Monoclinic Ga5BP6 from first principles

Ga5BP6 was built from GaP (F-43m) by replacing 16.7% of the Ga by In in an ordered pattern, then replacing In by B.

We optimised the atoms and lattice with plane-wave PBEsol in our DFT code, keeping the symmetry. We then ran the hybrid HSE06@PBE (GPAW) on the result. For comparison we relaxed it with the machine-learned potential PET-MAD-S 1.6.

Computing times, on virtual CPUs of a shared Intel Xeon (Granite Rapids) server
Method | k-points | One run
PBEsol (our DFT code) | 5×5×4 | 2.1 min on 1 CPU
r2SCAN (our DFT code) | 5×5×4 | 2.3 min on 1 CPU
HSE06@PBE (GPAW) | 3×3×3 | not given
PET-MAD-S 1.6 | n/a | under 1 s on 1 CPU
One run is the wall time to compute the 12-atom cell from scratch, at fixed geometry with those k-points, plus any analysis of its bands, orbitals and charges, which differs between methods.

The HSE06@PBE k-mesh misses a band edge, which was reached by a step of 0.24 eV along the PBEsol bands. The formation energy's elemental references include orthorhombic P.

The crystal is monoclinic (Cm). Its primitive cell in fractional coordinates:
a, b, c = 6.472, 6.472, 6.463 Å; α, β, γ = 99.51°, 99.51°, 120.1°
P 0.6656 0.6656 0.8897
P 0.9666 0.2584 0.8846
P 0.2584 0.9666 0.8846
P 0.1123 0.1123 0.3303
P 0.4534 0.793 0.3806
P 0.793 0.4534 0.3806
B 0.0014 0.0014 0.9974
Ga 0.3329 0.6697 0.0004
Ga 0.6697 0.3329 0.0004
Ga 0.498 0.498 0.5011
Ga 0.8408 0.1579 0.5001
Ga 0.1579 0.8408 0.5001

At 0 K, PBEsol finds no imaginary vibration at the zone centre.

Band gap (eV): PBEsol gives 1.06, HSE06@PBE gives 1.87
Formation energy (eV/atom): PBEsol gives −0.342, PET-MAD-S 1.6 gives −0.436
Volume per atom (Å³): PBEsol gives 18.42, PET-MAD-S 1.6 gives 18.54
Mean static permittivity: PBEsol gives 12.7

In PBEsol the gap is indirect; the valence edge is mainly P p. The tight-binding model GFN1-xTB disagrees on the volume per atom, giving 20.58 Å³.